Computed properties of Mg3Zn2O5 (C2/m)

The starting structure is that of MgO (Fm-3m), with 2/5 of the Mg replaced by Zn in one ordered arrangement.

How was it computed?
PBEsol: plane-wave DFT (VASP), gave the structure
MACE-MPA-0: machine-learned potential, relaxed for itself

Computing times, on virtual CPUs of a shared server
Method | k-points | One run
PBEsol (VASP) | 9×9×9 | 4.1 min on 2 CPUs
MACE-MPA-0 | n/a | under 1 s on 1 CPU
One run is the wall time to compute the 10-atom cell from scratch, at fixed geometry with those k-points, plus any analysis of its bands, orbitals and charges, which differs between methods.

Where are the atoms?
The crystal is monoclinic (C2/m). Its primitive cell in fractional coordinates:
a, b, c = 2.998, 5.192, 6.69 Å; α, β, γ = 74.98°, 102.95°, 106.78°
O 0.5 0.5 0.5
O 0.8983 0.7003 0.0963
O 0.2986 0.8922 0.7049
O 0.7014 0.1078 0.2951
O 0.1017 0.2997 0.9037
Mg 0.6961 0.5948 0.7975
Mg 0.5 0 0
Mg 0.3039 0.4052 0.2025
Zn 0.1015 0.8049 0.3981
Zn 0.8985 0.1951 0.6019

Mg has 6 O at 2.09 to 2.12 Å; Zn has 6 O at 2.13 to 2.14 Å.

What is known of its stability?
At 0 K, PBEsol finds no imaginary vibration at the zone centre.

What does the calculation predict?
Band gap (eV): PBEsol gives 2.49
Formation energy (eV/atom): PBEsol gives −2.252, MACE-MPA-0 gives −2.277
Volume per atom (Å³): PBEsol gives 9.50, MACE-MPA-0 gives 9.86
Bulk modulus (GPa): PBEsol gives 170, MACE-MPA-0 gives 159
Harmonic-mean electron mass (m_e): PBEsol gives 0.284
Shear modulus (GPa): PBEsol gives 99, MACE-MPA-0 gives 88

In PBEsol the gap is indirect; the valence edge is mainly O p; the conduction edge is mainly O s and Zn s.

What has been measured?
The measured band gap is 5.73 eV at 300 K (quoted by Kudo et al., n.d.; on samples of about this composition whose sites are disordered), while PBEsol gives 2.49 eV.